Relaxed structures: Pb2CaCl6

In Pb2CaCl6, every Ca atom was replaced by Zn, Sr or Cd. Each began in the structure of Pb2CaCl6, and the atoms and the lattice relaxed within its symmetry.

Pb2SrCl6 (I4/mmm), held on the lattice of Pb2CaCl6, relaxed in PBE (VASP):
{"group": "I4/mmm", "cell": {"a": 5.566, "c": 17.74}, "sites": [["Cl", "4c", 0, 0.5, 0], ["Cl", "4d", 0, 0.5, 0.25], ["Cl", "4e", 0, 0, 0.3418], ["Pb", "4e", 0, 0, 0.1911], ["Sr", "2b", 0, 0, 0.5]]}
